Computed properties of MnCdAl2 (I4/mmm)

MnCdAl2 was built from MnGaAl2 (I4/mmm) by replacing Ga by Cd.

VASP relaxed the cell in PBEsol, with PBE PAW potentials (Al, Mn_pv, Cd), a 500 eV cutoff, Gaussian smearing of 0.1 eV. A copy was also relaxed with the hybrid HSE06 (our DFT code).

Computing times, on virtual CPUs of a shared AMD EPYC server
Method | k-points | One run
PBEsol (VASP) | 13×13×13 | not given
r2SCAN (our DFT code) | 13×13×13 | 92 s on 4 CPUs
HSE12s (our DFT code) | 11×11×11 | 35 s on 16 CPUs
HSE06 (our DFT code) | 11×11×11 | 32 s on 12 CPUs
PBEsol+DMFT (w2dynamics) | 16×16×16 | not given
One run is the wall time to compute the 4-atom cell from scratch, at fixed geometry with those k-points, plus any analysis of its bands, orbitals and charges, which differs between methods. DMFT's k-points and times are for primitive cells, which can have fewer atoms, and one run covers its bands and all the iterations of its loop.

The formation energy's elemental references include antiferromagnetic fcc Mn. The anisotropy is the energy with the spins across an axis, as a mean over such directions, less that with them along it. Here that axis is the crystal's main axis of symmetry. It is the spin-orbit part alone, with no dipolar or shape energy, for a perfectly ordered crystal at 0 K, from the magnetic force theorem on a finer k-mesh than the one listed (in the first method, 23×23×23). In tests on 17 metals, PBEsol gave the measured sign for 16, but came within a factor of two for only 10. HSE06 tends to make a metal's bands too wide and its moments too large, so a GGA is often nearer to measurement. Bulk MnCdAl2 was computed with parallel spins. At its relaxed geometry under PBEsol, the lower of two antiparallel starts ends about 165 meV per magnetic atom lower, so the moment, gap and stability given are not the ground state's.

The crystal is tetragonal (I4/mmm). Its primitive cell in extended XYZ format, in Å:
4
Lattice="-1.9361 1.9361 3.9948 1.9361 -1.9361 3.9948 1.9361 1.9361 -3.9948" pbc="T T T"
Al 0 1.936 1.997
Al 1.936 0 1.997
Mn 0 0 0
Cd 0 0 3.995

Method | Formation energy (eV/atom) | Spin moment per atom (μB) | Volume per atom (Å³) | Magnetocrystalline anisotropy (positive for an easy axis), in meV/atom
PBEsol | 0.055 | 0.31 | 14.97 | −0.039
HSE06 | n/a | 0.98 | n/a | n/a

It has no band gap in PBEsol, and the states at the Fermi level are mainly Mn d. It has none in HSE12s or HSE06 either. In GPAW, PBEsol gives a magnetocrystalline anisotropy (positive for an easy axis) of −0.017 meV/atom. The machine-learned potential MACE-MPA-0 disagrees on the volume per atom, giving 16.59 Å³. Dynamical mean-field theory (PBEsol+DMFT in w2dynamics; U = 6 eV and J = 0.76 eV on Mn d) describes the paramagnet at 600 K. Such results depend on U and J. The paramagnet is a bad metal, in which d electrons of Mn scatter too strongly to form quasiparticles, so it has no mass enhancement. It has unscreened d moments of up to 1.9 μB.

At 0 K, PBEsol finds no imaginary vibration at the zone centre, though the machine-learned potential MACE-MPA-0 finds it unstable, with imaginary vibration in a supercell of 32 atoms (down to 25i cm⁻¹). In PBEsol it is unstable against its elements.